Magnetic moments of Cr2NiCAs (Amm2)

The starting structure is that of Cr3CAs (Cmcm), with the Cr on one of its sites replaced by Ni.

Method
VASP relaxed the atoms and the lattice in PBE, with PBE PAW potentials (C, Cr_pv, Ni_pv, As), a 520 eV cutoff, Gaussian smearing of 0.1 eV and 9×9×2 k-points along the computed cell's own vectors. The spins are collinear and spin–orbit coupling is left out, so no moment has an orbital part. An atom's moment is the part within a sphere round it, so the atoms' moments needn't add up to the cell's. In a test, such moments on V to Ni lay typically 0.2 to 0.4 μB from measured ordered moments. In a test, a search of spin orders like the one below ended with antiparallel spins for three in four known antiferromagnets, and with parallel ones for seven in eight ferromagnets.

Computing times, on virtual CPUs of a shared Intel Xeon server
Method | k-points | Work | Runs | Total CPU time
PBE (VASP) | 9×9×2 | 1 cell of 20 atoms, relaxed | 11 | 13 h
A total includes any relaxation, mostly from another method's geometry, and further runs for band edges, spin states, other properties or references, whose cells and meshes can differ.

The relaxed crystal lies within 0.1 Å of the higher symmetry Cmcm. In a test of crystals so near a higher symmetry, about one in twenty had stopped over 1 meV per atom short of its minimum. The PBE formation energy is against the pure elements, each relaxed by the same method, and has no fitted corrections. In a test on known compounds, such values lay typically 0.05 eV per atom from measured enthalpies, and over 0.18 in one case of ten. It doesn't show whether the crystal is stable against other compounds.

Structure
The crystal is orthorhombic (Amm2). Its 20-atom cell in POSCAR format:
Cr2NiCAs
1.0
-2.9258 0 0
-1.4629 5.2392 0
0 0 -14.7007
C Cr Ni As
4 8 4 4
Direct
0.0001 0.9998 0.0004
0.0001 0.9998 0.7496
0.0001 0.9998 0.5004
0.0001 0.9998 0.2496
0.6255 0.7489 0.5197
0.3761 0.2479 0.9799
0.6255 0.7489 0.7303
0.3761 0.2479 0.7701
0.6255 0.7489 0.0197
0.3761 0.2479 0.4799
0.6255 0.7489 0.2303
0.3761 0.2479 0.2701
0.952 0.0959 0.625
0.0454 0.9091 0.875
0.952 0.0959 0.125
0.0454 0.9091 0.375
0.2559 0.4881 0.625
0.7432 0.5136 0.875
0.2559 0.4881 0.125
0.7432 0.5136 0.375

Spin moments in μB, in the same order of atoms:
PBE: 0.08 −0.08 −0.08 0.08 1.24 −1.06 1.24 1.06 −1.24 1.06 −1.24 −1.06 0.07 0.00 −0.07 0.00 −0.07 0.00 0.07 0.00

Results
Property | Method and value
Net spin moment of the 20-atom cell | PBE gives 0.00 μB
Formation energy | PBE gives −0.066 eV/atom
Volume | PBE gives 11.27 Å³ per atom

In PBE the state given has antiparallel spins that cancel, and no gap or one of under 0.1 eV. Its spins started with sizes of 3 μB on Cr. The cell was doubled to hold this order. The crystal was first relaxed from a start with parallel spins, and two other patterns of signs were then tried at that geometry. The lower lay 9 meV per atom of Cr below the first state, so it was relaxed in its turn and is the one given. The first had parallel spins, with a net moment of 11.38 μB for this cell. So small a difference leaves the true order open. The relaxation kept the symmetry of the atoms and their starting spins. Any distortions of under 0.02 Å were then averaged out. The crystal started in the space group Cmcm and ended in Amm2. That change may belong to this one state at 0 K, and need not be seen in a sample.